Relaxed structures: ZrRu

One point defect at a time was put into ZrRu: Ru-on-Zr antisite; Ru vacancy. The perfect cell has 32 atoms. Its lattice was held, and the atoms relaxed.

A neutral Ru-on-Zr antisite in ZrRu (Pm-3m), 32-atom cell, relaxed in PBE (Quantum ESPRESSO):
{"group": "Fm-3m", "cell": {"a": 13.075}, "sites": [["Ru", "4a", 0, 0, 0], ["Ru", "32f", 0.1251, 0.1251, 0.3749], ["Ru", "32f", 0.1265, 0.1265, 0.1265], ["Zr", "4b", 0, 0, 0.5], ["Zr", "8c", 0.25, 0.25, 0.25], ["Zr", "24d", 0, 0.25, 0.25], ["Zr", "24e", 0, 0, 0.241]]}

A neutral Ru vacancy in ZrRu (Pm-3m), 32-atom cell, relaxed in PBE (Quantum ESPRESSO):
{"group": "Fm-3m", "cell": {"a": 13.075}, "sites": [["Ru", "4b", 0, 0, 0.5], ["Ru", "8c", 0.25, 0.25, 0.25], ["Ru", "24d", 0, 0.25, 0.25], ["Ru", "24e", 0, 0, 0.2505], ["Zr", "32f", 0.1229, 0.1229, 0.1229], ["Zr", "32f", 0.1253, 0.1253, 0.3747]]}
